Relaxed structures: SnSSe

Biaxial strain was applied to SnSSe in the (001) plane. Positive strain is tensile. Indices refer to the conventional cell of the ordered crystal (Cm). On the hexagonal axes of the simpler crystal in which S and Se aren't told apart, (001) is of the type {0001}. The atoms and the rest of the lattice relaxed, so that the only stress is the imposed one.

SnSSe (Cm), -1.6% biaxial strain in the (001) plane, relaxed in PBE+D3(BJ) (VASP):
{"group": "Cm", "cell": {"a": 12.793, "b": 7.386, "c": 6.011, "beta": 90.32}, "sites": [["S", "2a", 0.168, 0, 0.2485], ["S", "2a", 0.3335, 0.5, 0.759], ["S", "4b", 0.4164, 0.2498, 0.2512], ["Se", "2a", 0.1686, 0.5, 0.2768], ["Se", "2a", 0.334, 0, 0.7303], ["Se", "4b", 0.0816, 0.2499, 0.7332], ["Sn", "2a", 0.499, 0.5, 0.007], ["Sn", "2a", 0.4993, 0, 0.0073], ["Sn", "4b", 0.2509, 0.2498, 0.0011]]}

SnSSe (Cm), -0.8% biaxial strain in the (001) plane, relaxed in PBE+D3(BJ) (VASP):
{"group": "Cm", "cell": {"a": 12.897, "b": 7.446, "c": 5.968, "beta": 90.31}, "sites": [["S", "2a", 0.1679, 0, 0.2486], ["S", "2a", 0.3335, 0.5, 0.7589], ["S", "4b", 0.4164, 0.2499, 0.2514], ["Se", "2a", 0.1685, 0.5, 0.2772], ["Se", "2a", 0.3339, 0, 0.7301], ["Se", "4b", 0.0817, 0.2499, 0.733], ["Sn", "2a", 0.4989, 0.5, 0.0069], ["Sn", "2a", 0.4992, 0, 0.0072], ["Sn", "4b", 0.2509, 0.2499, 0.0013]]}

SnSSe (Cm), +0.8% biaxial strain in the (001) plane, relaxed in PBE+D3(BJ) (VASP):
{"group": "Cm", "cell": {"a": 13.105, "b": 7.566, "c": 5.871, "beta": 90.28}, "sites": [["S", "2a", 0.1678, 0, 0.2492], ["S", "2a", 0.3335, 0.5, 0.7585], ["S", "4b", 0.4164, 0.2499, 0.2521], ["Se", "2a", 0.1683, 0.5, 0.2784], ["Se", "2a", 0.3339, 0, 0.7291], ["Se", "4b", 0.0819, 0.2499, 0.732], ["Sn", "2a", 0.4988, 0.5, 0.0066], ["Sn", "2a", 0.4991, 0, 0.007], ["Sn", "4b", 0.2511, 0.2498, 0.0015]]}

SnSSe (Cm), +1.6% biaxial strain in the (001) plane, relaxed in PBE+D3(BJ) (VASP):
{"group": "Cm", "cell": {"a": 13.209, "b": 7.626, "c": 5.817, "beta": 90.28}, "sites": [["S", "2a", 0.1678, 0, 0.2497], ["S", "2a", 0.3335, 0.5, 0.7581], ["S", "4b", 0.4164, 0.2499, 0.2526], ["Se", "2a", 0.1683, 0.5, 0.2793], ["Se", "2a", 0.3339, 0, 0.7283], ["Se", "4b", 0.0819, 0.2499, 0.7313], ["Sn", "2a", 0.4987, 0.5, 0.0064], ["Sn", "2a", 0.499, 0, 0.0068], ["Sn", "4b", 0.2511, 0.2498, 0.0017]]}

SnSSe (Cm), +1.6% biaxial strain in the (001) plane, other dimensions held, relaxed in PBE+D3(BJ) (VASP):
{"group": "Cm", "cell": {"a": 13.209, "b": 7.626, "c": 5.921, "beta": 90.29}, "sites": [["S", "2a", 0.1677, 0, 0.2458], ["S", "2a", 0.3333, 0.5, 0.7621], ["S", "4b", 0.4166, 0.2498, 0.2485], ["Se", "2a", 0.1681, 0.5, 0.2752], ["Se", "2a", 0.3337, 0, 0.7327], ["Se", "4b", 0.082, 0.2501, 0.7354], ["Sn", "2a", 0.4988, 0.5, 0.0058], ["Sn", "2a", 0.499, 0, 0.0065], ["Sn", "4b", 0.2511, 0.2499, 0.0022]]}
